Relaxed structures: ZrSc7Sb4

In ZrSc7Sb4, every Sb atom was replaced by As, Sn or Bi. Each began in the structure of ZrSc7Sb4, and the atoms and the lattice relaxed within its symmetry.

ZrSc7Sb4 (I-42m), relaxed in SOGGA (VASP):
{"group": "I-42m", "cell": {"a": 5.883, "c": 15.482}, "sites": [["Sb", "8i", 0.2487, 0.2487, 0.6394], ["Sc", "2b", 0, 0, 0.5], ["Sc", "4c", 0, 0.5, 0], ["Sc", "8i", 0.2476, 0.2476, 0.8273], ["Zr", "2a", 0, 0, 0]]}

ZrSc7Sb4 (I-42m), relaxed in r2SCAN+SOC (our DFT code):
{"group": "I-42m", "cell": {"a": 5.974, "c": 15.594}, "sites": [["Sb", "8i", 0.2483, 0.2483, 0.64], ["Sc", "2b", 0, 0, 0.5], ["Sc", "4c", 0, 0.5, 0], ["Sc", "8i", 0.2475, 0.2475, 0.8284], ["Zr", "2a", 0, 0, 0]]}

ZrSc7As4 (I-42m), relaxed in PBEsol (our DFT code):
{"group": "I-42m", "cell": {"a": 5.588, "c": 14.835}, "sites": [["As", "8i", 0.2495, 0.2495, 0.6381], ["Sc", "2b", 0, 0, 0.5], ["Sc", "4c", 0, 0.5, 0], ["Sc", "8i", 0.2485, 0.2485, 0.8225], ["Zr", "2a", 0, 0, 0]]}

ZrSc7As4 (I-42m), relaxed in SOGGA (VASP):
{"group": "I-42m", "cell": {"a": 5.58, "c": 14.825}, "sites": [["As", "8i", 0.2496, 0.2496, 0.6377], ["Sc", "2b", 0, 0, 0.5], ["Sc", "4c", 0, 0.5, 0], ["Sc", "8i", 0.2486, 0.2486, 0.8223], ["Zr", "2a", 0, 0, 0]]}

ZrSc7As4 (I-42m), relaxed in r2SCAN+SOC (our DFT code):
{"group": "I-42m", "cell": {"a": 5.656, "c": 14.936}, "sites": [["As", "8i", 0.2491, 0.2491, 0.6386], ["Sc", "2b", 0, 0, 0.5], ["Sc", "4c", 0, 0.5, 0], ["Sc", "8i", 0.2488, 0.2488, 0.823], ["Zr", "2a", 0, 0, 0]]}

ZrSc7As4 (I-42m), relaxed in HSE06 (our DFT code):
{"group": "I-42m", "cell": {"a": 5.658, "c": 14.889}, "sites": [["As", "8i", 0.2491, 0.2491, 0.6385], ["Sc", "2b", 0, 0, 0.5], ["Sc", "4c", 0, 0.5, 0], ["Sc", "8i", 0.2488, 0.2488, 0.8232], ["Zr", "2a", 0, 0, 0]]}

ZrSc7Sn4 (I-42m), relaxed in PBEsol (our DFT code):
{"group": "I-42m", "cell": {"a": 5.952, "c": 15.561}, "sites": [["Sc", "2b", 0, 0, 0.5], ["Sc", "4c", 0, 0.5, 0], ["Sc", "8i", 0.2456, 0.2456, 0.8308], ["Sn", "8i", 0.2476, 0.2476, 0.6401], ["Zr", "2a", 0, 0, 0]]}

ZrSc7Sn4 (I-42m), relaxed in SOGGA (VASP):
{"group": "I-42m", "cell": {"a": 5.943, "c": 15.543}, "sites": [["Sc", "2b", 0, 0, 0.5], ["Sc", "4c", 0, 0.5, 0], ["Sc", "8i", 0.2457, 0.2457, 0.8304], ["Sn", "8i", 0.2478, 0.2478, 0.6399], ["Zr", "2a", 0, 0, 0]]}

ZrSc7Sn4 (I-42m), relaxed in r2SCAN+SOC (our DFT code):
{"group": "I-42m", "cell": {"a": 6.03, "c": 15.679}, "sites": [["Sc", "2b", 0, 0, 0.5], ["Sc", "4c", 0, 0.5, 0], ["Sc", "8i", 0.2456, 0.2456, 0.8311], ["Sn", "8i", 0.2478, 0.2478, 0.6398], ["Zr", "2a", 0, 0, 0]]}

ZrSc7Sn4 (I-42m), relaxed in HSE06 (our DFT code):
{"group": "I-42m", "cell": {"a": 6.037, "c": 15.634}, "sites": [["Sc", "2b", 0, 0, 0.5], ["Sc", "4c", 0, 0.5, 0], ["Sc", "8i", 0.245, 0.245, 0.8315], ["Sn", "8i", 0.2481, 0.2481, 0.6397], ["Zr", "2a", 0, 0, 0]]}

ZrSc7Bi4 (I-42m), relaxed in PBEsol (our DFT code):
{"group": "I-42m", "cell": {"a": 6.01, "c": 15.743}, "sites": [["Bi", "8i", 0.2476, 0.2476, 0.6419], ["Sc", "2b", 0, 0, 0.5], ["Sc", "4c", 0, 0.5, 0], ["Sc", "8i", 0.2464, 0.2464, 0.8313], ["Zr", "2a", 0, 0, 0]]}

ZrSc7Bi4 (I-42m), relaxed in SOGGA (VASP):
{"group": "I-42m", "cell": {"a": 5.995, "c": 15.729}, "sites": [["Bi", "8i", 0.2479, 0.2479, 0.6416], ["Sc", "2b", 0, 0, 0.5], ["Sc", "4c", 0, 0.5, 0], ["Sc", "8i", 0.2466, 0.2466, 0.8307], ["Zr", "2a", 0, 0, 0]]}

ZrSc7Bi4 (I-42m), relaxed in r2SCAN+SOC (our DFT code):
{"group": "I-42m", "cell": {"a": 6.077, "c": 15.853}, "sites": [["Bi", "8i", 0.2474, 0.2474, 0.6425], ["Sc", "2b", 0, 0, 0.5], ["Sc", "4c", 0, 0.5, 0], ["Sc", "8i", 0.2464, 0.2464, 0.832], ["Zr", "2a", 0, 0, 0]]}

ZrSc7Bi4 (I-42m), relaxed in HSE06 (our DFT code):
{"group": "I-42m", "cell": {"a": 6.077, "c": 15.813}, "sites": [["Bi", "8i", 0.2476, 0.2476, 0.6425], ["Sc", "2b", 0, 0, 0.5], ["Sc", "4c", 0, 0.5, 0], ["Sc", "8i", 0.2467, 0.2467, 0.8321], ["Zr", "2a", 0, 0, 0]]}

ZrSc7Bi4 (I-42m), held on the lattice of ZrSc7Sb4, relaxed in r2SCAN (our DFT code):
{"group": "I-42m", "cell": {"a": 5.975, "c": 15.596}, "sites": [["Bi", "8i", 0.2471, 0.2471, 0.6425], ["Sc", "2b", 0, 0, 0.5], ["Sc", "4c", 0, 0.5, 0], ["Sc", "8i", 0.2464, 0.2464, 0.8311], ["Zr", "2a", 0, 0, 0]]}

ZrSc7Bi4 (I-42m), held on the lattice of ZrSc7Sb4, relaxed in PBEsol (our DFT code):
{"group": "I-42m", "cell": {"a": 5.894, "c": 15.488}, "sites": [["Bi", "8i", 0.2473, 0.2473, 0.6422], ["Sc", "2b", 0, 0, 0.5], ["Sc", "4c", 0, 0.5, 0], ["Sc", "8i", 0.2464, 0.2464, 0.8303], ["Zr", "2a", 0, 0, 0]]}

ZrSc7Bi4 (I-42m), held on the lattice of ZrSc7Sb4, relaxed in SOGGA (VASP):
{"group": "I-42m", "cell": {"a": 5.883, "c": 15.482}, "sites": [["Bi", "8i", 0.2474, 0.2474, 0.6419], ["Sc", "2b", 0, 0, 0.5], ["Sc", "4c", 0, 0.5, 0], ["Sc", "8i", 0.2465, 0.2465, 0.8298], ["Zr", "2a", 0, 0, 0]]}

ZrSc7Bi4 (I-42m), held on the lattice of ZrSc7Sb4, relaxed in r2SCAN+SOC (our DFT code):
{"group": "I-42m", "cell": {"a": 5.973, "c": 15.594}, "sites": [["Bi", "8i", 0.2472, 0.2472, 0.6426], ["Sc", "2b", 0, 0, 0.5], ["Sc", "4c", 0, 0.5, 0], ["Sc", "8i", 0.2464, 0.2464, 0.8311], ["Zr", "2a", 0, 0, 0]]}

ZrSc7Bi4 (I-42m), held on the lattice of ZrSc7Sb4, relaxed in HSE06 (our DFT code):
{"group": "I-42m", "cell": {"a": 5.968, "c": 15.536}, "sites": [["Bi", "8i", 0.2473, 0.2473, 0.6426], ["Sc", "2b", 0, 0, 0.5], ["Sc", "4c", 0, 0.5, 0], ["Sc", "8i", 0.2467, 0.2467, 0.8312], ["Zr", "2a", 0, 0, 0]]}
